Trigonal TiTa5Si2C4 from first principles

TiTa5Si2C4 was built from TiTa5Al2C4 (P3m1; itself made from Ta3AlC2 by substitution) by replacing Al by Si.

Method
VASP relaxed the cell in LDA, with PBE PAW potentials (C, Si, Ti_sv, Ta_pv), a 520 eV cutoff, Gaussian smearing of 0.1 eV. A copy was also relaxed with the machine-learned potential PET-MAD-S 1.6.

Computing times, on virtual CPUs of a shared server
Method | k-points | One run
LDA (VASP) | 11×11×2 | not given
MS2 (GPAW) | 11×11×2 | 8.4 min on 8 CPUs
PET-MAD-S 1.6 | n/a | under 1 s on 1 CPU
One run is the wall time to compute the 12-atom cell from scratch, at fixed geometry with those k-points, plus any analysis of its bands, orbitals and charges, which differs between methods.

The density of states is a broadened average over interpolated bands, and can be 20% or more from the value at the Fermi level itself. The formation energy's elemental references include diamond-cubic C.

Structure
data_TiTa5Si2C4
_symmetry_space_group_name_H-M 'P3m1'
_symmetry_Int_Tables_number 156
_cell_length_a 3.105
_cell_length_b 3.105
_cell_length_c 17.761
_cell_angle_alpha 90
_cell_angle_beta 90
_cell_angle_gamma 120
loop_
_atom_site_label
_atom_site_fract_x
_atom_site_fract_y
_atom_site_fract_z
C1 0 0 0.428
C2 0 0 0.0708
C3 0.6667 0.3333 0.5736
C4 0.6667 0.3333 0.9246
Si1 0.3333 0.6667 0.2485
Si2 0.3333 0.6667 0.754
Ti1 0 0 0.8624
Ta1 0.6667 0.3333 0.138
Ta2 0 0 0.6423
Ta3 0.6667 0.3333 0.3593
Ta4 0.3333 0.6667 0.5009
Ta5 0.3333 0.6667 0.9975

Stability
At 0 K, PET-MAD-S 1.6 finds it unstable, with imaginary vibration in a supercell of 48 atoms (down to 76i cm⁻¹).

Properties
Property | LDA | PET-MAD-S 1.6
Formation energy (eV/atom) | −0.673 | −0.723
Volume per atom (Å³) | 12.35 | 12.63
Bulk modulus (GPa) | n/a | 201
Density of states within 0.4 eV of E_F (states/eV per atom) | 0.41 | n/a

It has no band gap in LDA.